Relaxed structures: In4PAsSb2

In In4PAsSb2, one In atom in 16 was replaced by Mg or Sn. All runs used one cell of 32 atoms, in which the atoms and the lattice relaxed.

In4PAsSb2 (I-42m), relaxed in r2SCAN (our DFT code):
{"group": "I-42m", "cell": {"a": 6.314, "c": 12.483}, "sites": [["As", "2b", 0, 0, 0.5], ["In", "8i", 0.2443, 0.2443, 0.1143], ["P", "2a", 0, 0, 0], ["Sb", "4d", 0, 0.5, 0.25]]}

In4PAsSb2 (I-42m), relaxed in PBEsol (our DFT code):
{"group": "I-42m", "cell": {"a": 6.292, "c": 12.375}, "sites": [["As", "2b", 0, 0, 0.5], ["In", "8i", 0.244, 0.244, 0.1142], ["P", "2a", 0, 0, 0], ["Sb", "4d", 0, 0.5, 0.25]]}

In4PAsSb2 (I-42m), relaxed in SG4 (VASP):
{"group": "I-42m", "cell": {"a": 6.29, "c": 12.347}, "sites": [["As", "2b", 0, 0, 0.5], ["In", "8i", 0.2438, 0.2438, 0.114], ["P", "2a", 0, 0, 0], ["Sb", "4d", 0, 0.5, 0.25]]}

In4PAsSb2 (I-42m), relaxed in r2SCAN+rVV10 (our DFT code):
{"group": "I-42m", "cell": {"a": 6.286, "c": 12.391}, "sites": [["As", "2b", 0, 0, 0.5], ["In", "8i", 0.2443, 0.2443, 0.1144], ["P", "2a", 0, 0, 0], ["Sb", "4d", 0, 0.5, 0.25]]}

Mg substituting for In in In4PAsSb2 (I-42m), 1 in 16, relaxed in r2SCAN (our DFT code):
32
Lattice="-6.2654 -6.2654 0 -6.3115 6.3115 -0.0029 -0.026 6.2914 -12.4831" pbc="T T T"
P -6.294 0.029 -12.465
As -9.44 3.175 -12.467
In -11.059 4.794 -11.054
In -4.771 4.771 -11.051
In -7.859 7.859 -11.103
In -7.832 1.566 -11.035
Sb -9.446 6.344 -9.377
Sb -6.344 9.446 -9.377
Sb -6.296 3.17 -9.333
Sb -3.17 6.296 -9.333
In -7.939 4.717 -7.664
In -4.717 7.939 -7.664
In -4.693 1.595 -7.646
In -1.595 4.693 -7.646
As -6.291 0.025 -6.2
P -9.462 3.196 -6.245
P -3.162 3.162 -6.226
As -6.305 6.305 -6.225
In -4.675 -1.59 -4.853
Mg -7.921 1.655 -4.944
In -1.615 1.615 -4.808
In -4.695 4.695 -4.752
Sb -6.267 -3.117 -3.116
Sb -3.148 0.002 -3.116
Sb -9.374 0.091 -3.132
Sb -6.356 3.108 -3.132
In -7.839 -1.507 -1.445
In -11.043 1.549 -1.448
In -4.758 1.573 -1.445
In -7.814 4.777 -1.448
As -3.142 -3.123 -0.014
P -6.28 0.014 -0.009

Mg substituting for In in In4PAsSb2 (I-42m), 1 in 16, relaxed in PBEsol (our DFT code):
32
Lattice="-6.2205 -6.2205 0 -6.3055 6.3055 -0.0044 -0.0469 6.2675 -12.4332" pbc="T T T"
P -6.269 0.048 -12.409
As -9.412 3.192 -12.406
In -7.852 7.852 -11.076
In -7.803 1.582 -10.993
In -11.032 4.812 -11.02
In -4.771 4.771 -11.011
Sb -6.28 3.178 -9.288
Sb -3.178 6.28 -9.288
Sb -9.427 6.351 -9.34
Sb -6.351 9.427 -9.34
In -4.677 1.604 -7.616
In -7.923 4.727 -7.639
In -1.604 4.677 -7.616
In -4.727 7.923 -7.639
As -6.26 0.04 -6.168
P -9.444 3.223 -6.226
P -3.159 3.159 -6.198
As -6.304 6.304 -6.197
Mg -7.9 1.679 -4.962
In -4.65 -1.57 -4.829
In -1.618 1.618 -4.793
In -4.692 4.692 -4.762
Sb -6.232 -3.088 -3.099
Sb -3.133 0.011 -3.099
Sb -9.332 0.119 -3.111
Sb -6.34 3.111 -3.111
In -7.797 -1.482 -1.435
In -11.005 1.578 -1.439
In -4.738 1.577 -1.435
In -7.799 4.785 -1.439
As -3.121 -3.099 -0.009
P -6.253 0.033 -0.007

Mg substituting for In in In4PAsSb2 (I-42m), 1 in 16, relaxed in SG4 (VASP):
32
Lattice="-6.2109 -6.2109 0 -6.3041 6.3041 -0.0049 -0.0516 6.2625 -12.411" pbc="T T T"
P -6.263 0.052 -12.386
As -9.407 3.196 -12.381
In -7.851 7.851 -11.064
In -7.795 1.585 -10.976
In -11.028 4.817 -11.002
In -4.772 4.772 -10.994
Sb -6.276 3.179 -9.269
Sb -3.179 6.276 -9.269
Sb -9.421 6.354 -9.324
Sb -6.354 9.421 -9.324
In -4.672 1.607 -7.6
In -7.921 4.729 -7.623
In -1.607 4.672 -7.6
In -4.729 7.921 -7.623
As -6.254 0.043 -6.154
P -9.441 3.23 -6.215
P -3.159 3.159 -6.187
As -6.302 6.302 -6.183
Mg -7.897 1.686 -4.972
In -4.644 -1.566 -4.819
In -1.62 1.62 -4.791
In -4.689 4.689 -4.755
Sb -6.226 -3.083 -3.091
Sb -3.128 0.015 -3.091
Sb -9.317 0.13 -3.107
Sb -6.341 3.106 -3.107
In -7.788 -1.476 -1.429
In -10.997 1.581 -1.435
In -4.735 1.577 -1.429
In -7.792 4.787 -1.435
As -3.118 -3.092 -0.009
P -6.248 0.037 -0.006

Mg substituting for In in In4PAsSb2 (I-42m), 1 in 16, relaxed in r2SCAN+rVV10 (our DFT code):
32
Lattice="-6.2362 -6.2362 0 -6.2866 6.2866 -0.0028 -0.0281 6.2643 -12.4164" pbc="T T T"
P -6.267 0.031 -12.396
As -9.4 3.164 -12.398
In -7.799 1.562 -10.976
In -11.013 4.776 -10.995
In -4.752 4.752 -10.994
In -7.829 7.829 -11.049
Sb -6.269 3.159 -9.282
Sb -9.406 6.321 -9.327
Sb -3.159 6.269 -9.282
Sb -6.321 9.406 -9.327
In -4.673 1.59 -7.604
In -7.906 4.702 -7.623
In -1.59 4.673 -7.604
In -4.702 7.906 -7.623
As -6.263 0.027 -6.164
P -3.15 3.15 -6.192
P -9.423 3.187 -6.212
As -6.28 6.28 -6.191
Mg -7.887 1.651 -4.924
In -4.655 -1.582 -4.825
In -1.609 1.609 -4.785
In -4.676 4.676 -4.725
Sb -6.24 -3.103 -3.097
Sb -3.133 0.004 -3.097
Sb -9.331 0.096 -3.117
Sb -6.332 3.094 -3.117
In -7.806 -1.499 -1.436
In -10.996 1.545 -1.439
In -4.738 1.569 -1.436
In -7.781 4.76 -1.439
As -3.129 -3.107 -0.016
P -6.252 0.016 -0.01

Sn substituting for In in In4PAsSb2 (I-42m), 1 in 16, spin-polarized, relaxed in r2SCAN (our DFT code):
32
Lattice="-6.3333 -6.3333 0 -6.3597 6.3597 0.0024 -0.0108 6.3441 -12.4235" pbc="T T T"
As -3.175 3.175 -12.398
P -6.36 6.36 -12.406
In -7.899 1.566 -11.029
In -11.152 4.819 -11.005
In -4.806 4.806 -10.993
In -7.908 7.908 -10.976
Sb -6.358 3.179 -9.325
Sb -9.539 6.355 -9.304
Sb -3.179 6.358 -9.325
Sb -6.355 9.539 -9.304
In -4.723 1.644 -7.644
In -7.966 4.738 -7.639
In -1.644 4.723 -7.644
In -4.738 7.966 -7.639
As -6.328 -0.006 -6.209
P -9.529 3.196 -6.197
P -3.176 3.176 -6.214
As -6.366 6.366 -6.214
In -4.713 -1.62 -4.777
Sn -7.965 1.631 -4.813
In -1.628 1.628 -4.787
In -4.736 4.736 -4.839
Sb -6.34 -3.16 -3.105
Sb -9.53 0.014 -3.098
Sb -3.173 0.007 -3.105
Sb -6.347 3.196 -3.098
In -7.871 -1.535 -1.411
In -4.799 1.537 -1.411
In -11.148 1.6 -1.404
In -7.934 4.814 -1.404
As -3.192 3.192 -0.012
P -6.352 6.352 -0.008

Sn substituting for In in In4PAsSb2 (I-42m), 1 in 16, spin-polarized, relaxed in PBEsol (our DFT code):
32
Lattice="-6.3133 -6.3133 0 -6.3386 6.3386 0.0026 -0.0101 6.3234 -12.312" pbc="T T T"
As -3.163 3.163 -12.283
P -6.34 6.34 -12.292
In -7.872 1.559 -10.936
In -11.118 4.805 -10.909
In -4.792 4.792 -10.896
In -7.88 7.88 -10.874
Sb -6.339 3.167 -9.245
Sb -9.509 6.331 -9.219
Sb -3.167 6.339 -9.245
Sb -6.331 9.509 -9.219
In -4.708 1.641 -7.575
In -7.941 4.717 -7.568
In -1.641 4.708 -7.575
In -4.717 7.941 -7.568
As -6.307 -0.006 -6.156
P -3.165 3.165 -6.159
As -6.346 6.346 -6.16
P -9.497 3.184 -6.143
Sn -7.938 1.625 -4.765
In -4.72 4.72 -4.8
In -4.696 -1.617 -4.735
In -1.624 1.624 -4.747
Sb -6.32 -3.151 -3.078
Sb -9.503 0.009 -3.065
Sb -3.162 0.007 -3.078
Sb -6.322 3.19 -3.065
In -7.843 -1.528 -1.397
In -4.785 1.53 -1.397
In -11.112 1.594 -1.389
In -7.908 4.799 -1.389
As -3.182 3.182 -0.013
P -6.331 6.331 -0.01

Sn substituting for In in In4PAsSb2 (I-42m), 1 in 16, spin-polarized, relaxed in r2SCAN+rVV10 (our DFT code):
32
Lattice="-6.3065 -6.3065 0 -6.3352 6.3352 0.0025 -0.0118 6.3184 -12.3457" pbc="T T T"
As -3.162 3.162 -12.318
P -6.336 6.336 -12.327
In -7.868 1.561 -10.965
In -11.108 4.802 -10.938
In -4.787 4.787 -10.924
In -7.877 7.877 -10.907
Sb -6.335 3.166 -9.267
Sb -3.166 6.335 -9.267
Sb -9.502 6.33 -9.245
Sb -6.33 9.502 -9.245
In -4.705 1.637 -7.595
In -7.935 4.719 -7.589
In -1.637 4.705 -7.595
In -4.719 7.935 -7.589
As -6.301 -0.006 -6.169
P -9.492 3.186 -6.157
P -3.164 3.164 -6.175
As -6.342 6.342 -6.175
Sn -7.932 1.626 -4.786
In -1.621 1.621 -4.759
In -4.718 4.718 -4.809
In -4.693 -1.613 -4.748
Sb -6.314 -3.147 -3.085
Sb -9.491 0.016 -3.078
Sb -3.16 0.008 -3.085
Sb -6.323 3.185 -3.078
In -7.839 -1.526 -1.402
In -4.78 1.532 -1.402
In -11.102 1.597 -1.394
In -7.903 4.795 -1.394
As -3.18 3.18 -0.014
P -6.327 6.327 -0.01
